Relaxed structures: ScInAl2N4

In ScInAl2N4, a fraction x of the Al atoms was replaced by Ga. Every composition used one cell of 16 atoms with 4 of these sites, and the atoms and the lattice relaxed.

ScInAlGaN4 (Imma), relaxed in PBEsol (VASP):
{"group": "Imma", "cell": {"a": 6.137, "b": 6.225, "c": 8.679}, "sites": [["Al", "4d", 0.25, 0.25, 0.75], ["Ga", "4a", 0, 0, 0], ["In", "4c", 0.25, 0.25, 0.25], ["N", "8h", 0, 0.0232, 0.7566], ["N", "8i", 0.2446, 0.25, 0.99], ["Sc", "4b", 0, 0, 0.5]]}

ScInGa2N4 (Imma), relaxed in PBEsol (VASP):
{"group": "Imma", "cell": {"a": 6.195, "b": 6.272, "c": 8.774}, "sites": [["Ga", "4b", 0, 0, 0.5], ["Ga", "4d", 0.25, 0.25, 0.75], ["In", "4c", 0.25, 0.25, 0.25], ["N", "8h", 0, 0.0184, 0.7415], ["N", "8i", 0.2454, 0.25, 0.5048], ["Sc", "4a", 0, 0, 0]]}
